Relaxed structures: Ge3Si

Biaxial strain was applied to Ge3Si in the (0001) plane. Positive strain is tensile. Indices refer to the conventional cell of the ordered crystal (R-3m). On the cubic axes of the simpler crystal in which Si and Ge aren't told apart, (0001) is of the type {111}. The atoms and the rest of the lattice relaxed, so that the only stress is the imposed one.

Ge3Si (R-3m), +1% biaxial strain in the (0001) plane, relaxed in PBEsol (VASP):
{"group": "R-3m", "cell": {"a": 4.005, "c": 38.668}, "sites": [["Ge", "6c", 0, 0, 0.0927], ["Ge", "6c", 0, 0, 0.1561], ["Ge", "6c", 0, 0, 0.4048], ["Si", "6c", 0, 0, 0.3426]]}

Ge3Si (R-3m), +2% biaxial strain in the (0001) plane, relaxed in PBEsol (VASP):
{"group": "R-3m", "cell": {"a": 4.045, "c": 38.515}, "sites": [["Ge", "6c", 0, 0, 0.0925], ["Ge", "6c", 0, 0, 0.1563], ["Ge", "6c", 0, 0, 0.405], ["Si", "6c", 0, 0, 0.3424]]}

Ge3Si (R-3m), +3% biaxial strain in the (0001) plane, relaxed in PBEsol (VASP):
{"group": "R-3m", "cell": {"a": 4.084, "c": 38.374}, "sites": [["Ge", "6c", 0, 0, 0.0924], ["Ge", "6c", 0, 0, 0.1564], ["Ge", "6c", 0, 0, 0.4051], ["Si", "6c", 0, 0, 0.3423]]}

Ge3Si (R-3m), +3% biaxial strain in the (0001) plane, other dimensions held, relaxed in PBEsol (VASP):
{"group": "R-3m", "cell": {"a": 4.084, "c": 38.817}, "sites": [["Ge", "6c", 0, 0, 0.0925], ["Ge", "6c", 0, 0, 0.1563], ["Ge", "6c", 0, 0, 0.405], ["Si", "6c", 0, 0, 0.3425]]}
